Relaxed structures: Pt3B

In Pt3B, one B atom in 6 was replaced by C, P or Se. All runs used one cell of 24 atoms, in which the atoms and the lattice relaxed.

Pt3B (P6322), relaxed in r2SCAN (VASP):
{"group": "P6_322", "cell": {"a": 5.045, "c": 4.972}, "sites": [["B", "2d", "1/3", "2/3", 0.75], ["Pt", "6g", 0, 0.3183, 0.5]]}

Pt3B (P6322), relaxed in PBEsol (Quantum ESPRESSO):
{"group": "P6_322", "cell": {"a": 5.009, "c": 4.929}, "sites": [["B", "2d", "1/3", "2/3", 0.75], ["Pt", "6g", 0, 0.3181, 0.5]]}

Pt3B (P6322), relaxed in optPBE-vdW (VASP):
{"group": "P6_322", "cell": {"a": 5.103, "c": 5.012}, "sites": [["B", "2d", "1/3", "2/3", 0.75], ["Pt", "6g", 0, 0.3186, 0.5]]}

Pt3B (P6322), relaxed in LDA (VASP):
{"group": "P6_322", "cell": {"a": 4.996, "c": 4.913}, "sites": [["B", "2d", "1/3", "2/3", 0.75], ["Pt", "6g", 0, 0.3176, 0.5]]}

C substituting for B in Pt3B (P6322), 1 in 6, relaxed in r2SCAN (VASP):
{"group": "R32", "cell": {"a": 8.755, "c": 14.827}, "sites": [["B", "6c", 0, 0, 0.1658], ["B", "9d", 0, 0.3309, 0], ["C", "3b", 0, 0, 0.5], ["Pt", "18f", 0.1032, 0.8755, 0.9174], ["Pt", "18f", 0.106, 0.8816, 0.5826], ["Pt", "18f", 0.1064, 0.5589, 0.9165]]}

C substituting for B in Pt3B (P6322), 1 in 6, relaxed in PBEsol (Quantum ESPRESSO):
{"group": "R32", "cell": {"a": 8.687, "c": 14.712}, "sites": [["B", "6c", 0, 0, 0.1659], ["B", "9d", 0, 0.3311, 0], ["C", "3b", 0, 0, 0.5], ["Pt", "18f", 0.1033, 0.8755, 0.9174], ["Pt", "18f", 0.1055, 0.8814, 0.5825], ["Pt", "18f", 0.1063, 0.5592, 0.9165]]}

C substituting for B in Pt3B (P6322), 1 in 6, relaxed in optPBE-vdW (VASP):
{"group": "R32", "cell": {"a": 8.855, "c": 14.951}, "sites": [["B", "6c", 0, 0, 0.3341], ["B", "9e", 0, 0.331, 0.5], ["C", "3a", 0, 0, 0], ["Pt", "18f", 0.1035, 0.8759, 0.4174], ["Pt", "18f", 0.1061, 0.8817, 0.0826], ["Pt", "18f", 0.1065, 0.559, 0.4165]]}

P substituting for B in Pt3B (P6322), 1 in 6, relaxed in r2SCAN (VASP):
{"group": "R32", "cell": {"a": 9.188, "c": 13.875}, "sites": [["B", "6c", 0, 0, 0.3324], ["B", "9e", 0, 0.3395, 0.5], ["P", "3a", 0, 0, 0], ["Pt", "18f", 0.0825, 0.5551, 0.7493], ["Pt", "18f", 0.0952, 0.8765, 0.7564], ["Pt", "18f", 0.1071, 0.5524, 0.0799]]}

P substituting for B in Pt3B (P6322), 1 in 6, relaxed in PBEsol (Quantum ESPRESSO):
{"group": "R32", "cell": {"a": 9.092, "c": 13.846}, "sites": [["B", "6c", 0, 0, 0.1673], ["B", "9d", 0, 0.3406, 0], ["P", "3b", 0, 0, 0.5], ["Pt", "18f", 0.0816, 0.5541, 0.2488], ["Pt", "18f", 0.0935, 0.8752, 0.2565], ["Pt", "18f", 0.1068, 0.5522, 0.5802]]}

P substituting for B in Pt3B (P6322), 1 in 6, relaxed in optPBE-vdW (VASP):
{"group": "R32", "cell": {"a": 9.274, "c": 14.062}, "sites": [["B", "6c", 0, 0, 0.3321], ["B", "9e", 0, 0.3386, 0.5], ["P", "3a", 0, 0, 0], ["Pt", "18f", 0.0823, 0.5544, 0.7495], ["Pt", "18f", 0.0964, 0.8773, 0.7564], ["Pt", "18f", 0.1075, 0.5532, 0.0798]]}

Se substituting for B in Pt3B (P6322), 1 in 6, relaxed in r2SCAN (VASP):
{"group": "R32", "cell": {"a": 9.34, "c": 13.737}, "sites": [["B", "6c", 0, 0, 0.33], ["B", "9e", 0, 0.3372, 0.5], ["Pt", "18f", 0.0665, 0.5595, 0.7542], ["Pt", "18f", 0.1005, 0.8829, 0.7583], ["Pt", "18f", 0.1048, 0.2239, 0.4094], ["Se", "3a", 0, 0, 0]]}

Se substituting for B in Pt3B (P6322), 1 in 6, relaxed in PBEsol (Quantum ESPRESSO):
{"group": "R32", "cell": {"a": 9.247, "c": 13.669}, "sites": [["B", "6c", 0, 0, 0.1681], ["B", "9d", 0, 0.3396, 0], ["Pt", "18f", 0.0662, 0.558, 0.2527], ["Pt", "18f", 0.0967, 0.8811, 0.2587], ["Pt", "18f", 0.1055, 0.2254, 0.9102], ["Se", "3b", 0, 0, 0.5]]}

Se substituting for B in Pt3B (P6322), 1 in 6, relaxed in optPBE-vdW (VASP):
{"group": "R32", "cell": {"a": 9.44, "c": 13.901}, "sites": [["B", "6c", 0, 0, 0.1705], ["B", "9d", 0, 0.3368, 0], ["Pt", "18f", 0.0656, 0.5587, 0.2546], ["Pt", "18f", 0.1012, 0.8833, 0.2583], ["Pt", "18f", 0.1046, 0.2233, 0.9092], ["Se", "3b", 0, 0, 0.5]]}

Se substituting for B in Pt3B (P6322), 1 in 6, relaxed in LDA (VASP):
{"group": "R32", "cell": {"a": 9.235, "c": 13.589}, "sites": [["B", "6c", 0, 0, 0.3325], ["B", "9e", 0, 0.3406, 0.5], ["Pt", "18f", 0.065, 0.5583, 0.7524], ["Pt", "18f", 0.0955, 0.8806, 0.7589], ["Pt", "18f", 0.1051, 0.2259, 0.4101], ["Se", "3a", 0, 0, 0]]}
